Relaxed structures: Hf2TaSe6

In Hf2TaSe6, one Se atom in 24 (site 2 of 3) was replaced by Cl or Sb. All runs used one cell of 36 atoms, in which the atoms and the lattice relaxed.

Cl substituting for Se (site 2 of 3) in Hf2TaSe6 (P-3m1), 1 in 24, relaxed in rev-vdW-DF2 (VASP):
{"group": "P3m1", "cell": {"a": 7.319, "c": 18.569}, "sites": [["Cl", "1a", 0, 0, 0.4337], ["Hf", "1c", "2/3", "1/3", 0.1672], ["Hf", "1c", "2/3", "1/3", 0.8339], ["Hf", "3d", 0.1667, 0.3333, 0.1669], ["Hf", "3d", 0.1667, 0.3335, 0.8322], ["Se", "1a", 0, 0, 0.0801], ["Se", "1a", 0, 0, 0.7451], ["Se", "1b", "1/3", "2/3", 0.2542], ["Se", "1b", "1/3", "2/3", 0.6002], ["Se", "1b", "1/3", "2/3", 0.9191], ["Se", "3d", 0.3289, 0.1644, 0.5787], ["Se", "3d", 0.3321, 0.166, 0.9196], ["Se", "3d", 0.3327, 0.1664, 0.254], ["Se", "3d", 0.5, 0.0001, 0.0801], ["Se", "3d", 0.5011, 0.0022, 0.7458], ["Se", "3d", 0.5033, 0.0066, 0.4105], ["Ta", "1c", "2/3", "1/3", 0.5046], ["Ta", "3d", 0.1958, 0.3917, 0.4995]]}

Sb substituting for Se (site 2 of 3) in Hf2TaSe6 (P-3m1), 1 in 24, relaxed in rev-vdW-DF2 (VASP):
{"group": "P3m1", "cell": {"a": 7.303, "c": 18.6}, "sites": [["Hf", "1c", "2/3", "1/3", 0.1668], ["Hf", "1c", "2/3", "1/3", 0.8327], ["Hf", "3d", 0.1667, 0.3334, 0.8326], ["Hf", "3d", 0.1668, 0.3337, 0.1665], ["Sb", "1a", 0, 0, 0.4009], ["Se", "1a", 0, 0, 0.08], ["Se", "1a", 0, 0, 0.7454], ["Se", "1b", "1/3", "2/3", 0.2542], ["Se", "1b", "1/3", "2/3", 0.5873], ["Se", "1b", "1/3", "2/3", 0.9195], ["Se", "3d", 0.3328, 0.1664, 0.587], ["Se", "3d", 0.333, 0.1665, 0.2539], ["Se", "3d", 0.3332, 0.1666, 0.9195], ["Se", "3d", 0.5001, 0.0002, 0.7455], ["Se", "3d", 0.5001, 0.0003, 0.0797], ["Se", "3d", 0.5011, 0.0022, 0.4166], ["Ta", "1c", "2/3", "1/3", 0.5018], ["Ta", "3d", 0.1671, 0.3343, 0.5025]]}
